Relaxed structures from a DFT study of Ga on Ge's site in GeTe (R3m)

They can include metastable forms and reference structures, such as a clean host or a free molecule. Learned potentials proposed many of the starting structures, and made any amorphous part.

A periodic cell (GaGe24Te25, charge -1), relaxed in HSE06:
50
Lattice="0 0 -10.8076 10.4285 6.0209 -3.6025 0 -12.0418 -3.6025" pbc="T T T"
Ge 8.326 -4.828 -14.488
Ge 10.407 -1.253 -14.497
Te 2.11 -5.995 -12.95
Te 6.278 -6.007 -12.965
Te 4.187 -2.398 -12.963
Te 8.357 -2.407 -12.966
Te 6.26 1.204 -12.95
Te 0.023 -9.598 -12.915
Te 8.307 4.792 -12.902
Ge 4.159 -7.238 -10.866
Ge 6.263 -3.639 -10.86
Ge 10.409 -3.622 -10.863
Ge 8.335 -0.013 -10.861
Ge 6.284 3.623 -10.905
Ge 10.412 3.601 -10.885
Ge 2.074 -3.617 -10.827
Ge 4.152 -0.02 -10.816
Te 2.107 -8.418 -9.365
Te 4.202 -4.82 -9.356
Te 8.362 -4.806 -9.359
Te 8.37 2.413 -9.362
Te 0.019 -4.81 -9.349
Te 2.132 -1.209 -9.314
Te 6.298 -1.204 -9.347
Te 4.182 2.411 -9.347
Ge 2.062 -6.032 -7.264
Ge 4.122 -2.407 -7.294
Ge 2.074 1.194 -7.285
Ge 6.243 1.195 -7.262
Ge 10.41 1.219 -7.256
Ge 8.332 4.809 -7.256
Ge 6.244 -6.056 -7.216
Ge 8.338 -2.423 -7.223
Te 0.02 -7.221 -5.758
Te 2.098 -3.605 -5.763
Te 0.019 0.007 -5.775
Te 4.197 0.005 -5.764
Te 8.359 0.02 -5.752
Te 6.288 3.627 -5.754
Te 4.177 -7.229 -5.746
Te 6.278 -3.604 -5.746
Ge 4.156 -4.823 -3.657
Ge 2.069 -1.219 -3.658
Ge 6.235 -1.223 -3.662
Ge 4.138 2.384 -3.658
Ga 10.425 6.016 -3.746
Ge 2.06 -8.443 -3.61
Ge 8.308 2.409 -3.614
Te 0.021 -2.4 -2.154
Te 2.11 1.214 -2.154

A periodic cell (GaGe24Te25, charge +1), relaxed in DD-RSH-CAM:
50
Lattice="0 0 -10.8076 10.4285 6.0209 -3.6025 0 -12.0418 -3.6025" pbc="T T T"
Te 8.46 -7.155 -16.698
Ge 6.229 -8.443 -14.463
Ge 8.32 -4.829 -14.473
Ge 10.421 -1.159 -14.44
Ga 0.219 -11.907 -14.205
Te 4.183 -9.619 -12.958
Te 2.097 -6.014 -12.977
Te 6.241 -6.022 -12.967
Te 4.177 -2.393 -12.971
Te 8.345 -2.406 -12.975
Te 6.304 1.254 -13.006
Te 0.031 -9.51 -12.94
Te 10.417 -6.025 -12.938
Ge 4.129 -7.239 -10.884
Ge 2.101 -3.617 -10.913
Ge 6.222 -3.619 -10.9
Ge 10.369 -3.622 -10.853
Ge 4.212 -0.001 -10.899
Ge 8.345 -0.01 -10.894
Ge 10.4 3.599 -10.87
Ge 2.095 -10.828 -10.839
Te 0.037 -4.78 -9.351
Te 4.168 -4.812 -9.368
Te 8.281 -4.802 -9.407
Te 6.268 -1.192 -9.374
Te 8.329 2.401 -9.36
Te 2.076 -8.432 -9.339
Te 6.244 -8.429 -9.34
Te 2.198 -1.229 -9.342
Ge 8.43 4.868 -7.358
Ge 2.093 -6.017 -7.282
Ge 6.272 -5.957 -7.308
Ge 8.347 -2.396 -7.314
Ge 6.224 1.178 -7.279
Ge 10.407 1.186 -7.295
Ge 4.202 -2.436 -7.238
Te 0.008 -7.219 -5.766
Te 4.233 -7.204 -5.801
Te 2.082 -3.602 -5.769
Te 8.345 -0.006 -5.767
Te 10.409 3.565 -5.802
Te 6.303 -3.59 -5.746
Te 4.158 -0.004 -5.739
Ge 4.41 2.546 -3.871
Ge 2.102 -8.391 -3.696
Ge 4.16 -4.803 -3.687
Ge 2.05 -1.246 -3.652
Ge 6.261 -1.192 -3.681
Ge 8.401 2.391 -3.707
Te 1.756 1.015 -1.925

A periodic cell (GaGe24Te25, net moment 1 μB), relaxed in DD-RSH-CAM:
50
Lattice="0 0 -10.8076 10.4285 6.0209 -3.6025 0 -12.0418 -3.6025" pbc="T T T"
Ge 8.31 -4.844 -14.488
Ge 10.403 -1.237 -14.496
Te 0.042 -9.618 -12.961
Te 2.115 -6.003 -12.957
Te 6.272 -6.011 -12.962
Te 8.371 -2.413 -12.959
Te 4.201 -2.4 -12.942
Te 6.267 1.2 -12.936
Te 8.337 4.811 -12.942
Ge 4.155 -7.25 -10.862
Ge 2.063 -3.618 -10.854
Ge 6.254 -3.625 -10.861
Ge 10.422 -3.616 -10.868
Ge 4.172 -0.007 -10.866
Ge 8.337 -0.012 -10.881
Ge 6.25 3.606 -10.892
Ge 10.391 3.596 -10.886
Te 2.128 -1.184 -9.359
Te 6.291 -1.191 -9.356
Te 8.361 2.414 -9.359
Te 2.106 -8.421 -9.332
Te 0.019 -4.817 -9.344
Te 4.194 -4.803 -9.337
Te 8.384 -4.811 -9.334
Te 4.201 2.42 -9.343
Ge 2.056 -6.024 -7.269
Ge 4.134 -2.419 -7.292
Ge 8.33 -2.432 -7.25
Ge 2.067 1.188 -7.261
Ge 6.232 1.194 -7.259
Ge 10.417 1.203 -7.259
Ge 8.333 4.81 -7.272
Ge 6.213 -6.051 -7.242
Te 2.099 -3.593 -5.756
Te 0.026 -7.209 -5.736
Te 4.176 -7.219 -5.731
Te 6.271 -3.602 -5.741
Te 0.017 0.006 -5.748
Te 4.193 0.007 -5.728
Te 8.369 0.008 -5.734
Te 6.279 3.62 -5.737
Ge 2.083 -8.431 -3.657
Ge 4.16 -4.821 -3.678
Ge 2.08 -1.212 -3.663
Ge 6.242 -1.235 -3.665
Ge 4.15 2.392 -3.673
Ga 10.409 6.004 -3.679
Ge 8.3 2.379 -3.64
Te 0.026 -2.381 -2.131
Te 2.094 1.206 -2.13

A periodic cell (GaGe24Te25, charge -1), relaxed in DD-RSH-CAM:
50
Lattice="0 0 -10.8076 10.4285 6.0209 -3.6025 0 -12.0418 -3.6025" pbc="T T T"
Ge 8.321 -4.825 -14.496
Ge 10.407 -1.255 -14.512
Te 4.186 -2.4 -12.951
Te 8.36 -2.402 -12.952
Te 0.021 -9.616 -12.907
Te 2.109 -5.993 -12.939
Te 6.271 -6.01 -12.946
Te 6.258 1.206 -12.939
Te 8.319 4.797 -12.888
Ge 4.156 -7.238 -10.88
Ge 8.335 -7.228 -10.866
Ge 6.266 -3.638 -10.872
Ge 10.409 -3.618 -10.872
Ge 8.336 -0.011 -10.873
Ge 6.286 3.625 -10.92
Ge 10.411 3.597 -10.892
Ge 2.074 -3.617 -10.844
Ge 4.153 -0.022 -10.836
Te 2.105 -8.419 -9.35
Te 0.019 -4.813 -9.34
Te 4.198 -4.819 -9.348
Te 8.361 -4.802 -9.345
Te 2.117 -1.204 -9.308
Te 6.296 -1.202 -9.338
Te 4.187 2.409 -9.338
Te 8.364 2.411 -9.341
Ge 2.066 -6.034 -7.276
Ge 4.122 -2.405 -7.311
Ge 2.081 1.197 -7.294
Ge 6.242 1.192 -7.274
Ge 10.411 1.225 -7.268
Ge 6.242 -6.055 -7.234
Ge 8.335 -2.422 -7.239
Te 0.024 0.008 -5.76
Te 0.024 -7.221 -5.743
Te 4.177 -7.229 -5.734
Te 2.105 -3.61 -5.749
Te 6.275 -3.605 -5.736
Te 4.196 0.002 -5.745
Te 8.361 0.02 -5.743
Te 6.289 3.626 -5.744
Ge 4.157 -4.827 -3.669
Ge 2.07 -1.22 -3.667
Ge 6.236 -1.222 -3.672
Ge 4.133 2.385 -3.67
Ga 10.424 6.015 -3.75
Ge 2.061 -8.441 -3.626
Ge 8.31 2.409 -3.631
Te 0.022 -2.401 -2.138
Te 2.112 1.214 -2.143
